Relaxed structures: CaScSe2

Films of CaScSe2 with (110) faces were cut to different thicknesses. Each has the bulk's composition, and bare surfaces. Indices refer to the conventional cell of the ordered crystal (P4/mmm). On the cubic axes of the simpler crystal in which Ca and Sc aren't told apart, (110) is of the type {100}. The in-plane lattice was held at the bulk's, and all atoms relaxed.

The (110) surface of CaScSe2 (P4/mmm), 5.6 Å film, relaxed in r2SCAN:
8
Lattice="5.6793 0 0 0 5.6767 0 0 0 15.8034" pbc="T T F"
Se 0 0 6.35
Se 2.84 2.838 6.35
Ca 0 2.838 6.545
Sc 2.84 0 6.779
Sc 2.84 2.838 9.024
Ca 0 0 9.259
Se 2.84 0 9.453
Se 0 2.838 9.454

The (110) surface of CaScSe2 (P4/mmm), 5.6 Å film, relaxed in PBEsol:
8
Lattice="5.6049 0 0 0 5.6061 0 0 0 15.8034" pbc="T T F"
Se 0 0 6.352
Se 2.802 2.803 6.36
Ca 0 2.803 6.572
Sc 2.802 0 6.789
Sc 2.802 2.803 9.015
Ca 0 0 9.231
Se 2.802 0 9.444
Se 0 2.803 9.452

The (110) surface of CaScSe2 (P4/mmm), 8.4 Å film, relaxed in r2SCAN:
12
Lattice="5.6793 0 0 0 5.6767 0 0 0 18.6069" pbc="T T F"
Se 0 0 6.314
Ca 0 2.838 6.446
Se 2.84 2.838 6.461
Sc 2.84 0 6.743
Ca 0 0 9.303
Se 2.84 0 9.303
Se 0 2.838 9.303
Sc 2.84 2.838 9.303
Sc 2.84 0 11.864
Se 2.84 2.838 12.146
Ca 0 2.838 12.161
Se 0 0 12.293

The (110) surface of CaScSe2 (P4/mmm), 8.4 Å film, relaxed in PBEsol:
12
Lattice="5.6049 0 0 0 5.6061 0 0 0 18.6069" pbc="T T F"
Se 0 0 6.344
Ca 0 2.803 6.485
Se 2.802 2.803 6.493
Sc 2.802 0 6.761
Ca 0 0 9.303
Se 2.802 0 9.303
Se 0 2.803 9.303
Sc 2.802 2.803 9.303
Sc 2.802 0 11.846
Ca 0 2.803 12.122
Se 2.802 2.803 12.114
Se 0 0 12.263

The (110) surface of CaScSe2 (P4/mmm), 11.2 Å film, relaxed in r2SCAN:
16
Lattice="5.6793 0 0 0 5.6767 0 0 0 21.4103" pbc="T T F"
Se 0 0 6.304
Ca 0 2.838 6.433
Se 2.84 2.838 6.459
Sc 2.84 0 6.787
Ca 0 0 9.252
Se 0 2.838 9.274
Sc 2.84 2.838 9.302
Se 2.84 0 9.374
Se 2.84 2.838 12.036
Se 0 0 12.137
Sc 2.84 0 12.108
Ca 0 2.838 12.158
Sc 2.84 2.838 14.624
Ca 0 0 14.977
Se 2.84 0 14.951
Se 0 2.838 15.106

The (110) surface of CaScSe2 (P4/mmm), 11.2 Å film, relaxed in PBEsol:
16
Lattice="5.6049 0 0 0 5.6061 0 0 0 21.4103" pbc="T T F"
Se 0 0 6.349
Ca 0 2.803 6.489
Se 2.802 2.803 6.503
Sc 2.802 0 6.831
Ca 0 0 9.267
Se 0 2.803 9.293
Sc 2.802 2.803 9.316
Se 2.802 0 9.396
Se 2.802 2.803 12.014
Se 0 0 12.117
Sc 2.802 0 12.095
Ca 0 2.803 12.143
Sc 2.802 2.803 14.579
Ca 0 0 14.922
Se 2.802 0 14.907
Se 0 2.803 15.061

The (110) surface of CaScSe2 (P4/mmm), 14.0 Å film, relaxed in r2SCAN:
20
Lattice="5.6793 0 0 0 5.6767 0 0 0 24.2137" pbc="T T F"
Se 0 0 6.267
Ca 0 2.838 6.377
Se 2.84 2.838 6.409
Sc 2.84 0 6.752
Ca 0 0 9.218
Se 0 2.838 9.227
Sc 2.84 2.838 9.195
Se 2.84 0 9.369
Se 0 0 12.107
Sc 2.84 0 12.107
Ca 0 2.838 12.107
Se 2.84 2.838 12.107
Se 2.84 0 14.845
Ca 0 0 14.995
Se 0 2.838 14.987
Sc 2.84 2.838 15.019
Sc 2.84 0 17.462
Ca 0 2.838 17.837
Se 2.84 2.838 17.804
Se 0 0 17.946

The (110) surface of CaScSe2 (P4/mmm), 14.0 Å film, relaxed in PBEsol:
20
Lattice="5.6049 0 0 0 5.6061 0 0 0 24.2137" pbc="T T F"
Se 0 0 6.324
Ca 0 2.803 6.452
Se 2.802 2.803 6.474
Sc 2.802 0 6.803
Ca 0 0 9.244
Sc 2.802 2.803 9.236
Se 0 2.803 9.264
Se 2.802 0 9.401
Se 0 0 12.107
Sc 2.802 0 12.107
Ca 0 2.803 12.107
Se 2.802 2.803 12.107
Se 2.802 0 14.813
Se 0 2.803 14.95
Ca 0 0 14.969
Sc 2.802 2.803 14.977
Sc 2.802 0 17.411
Se 2.802 2.803 17.739
Ca 0 2.803 17.762
Se 0 0 17.889
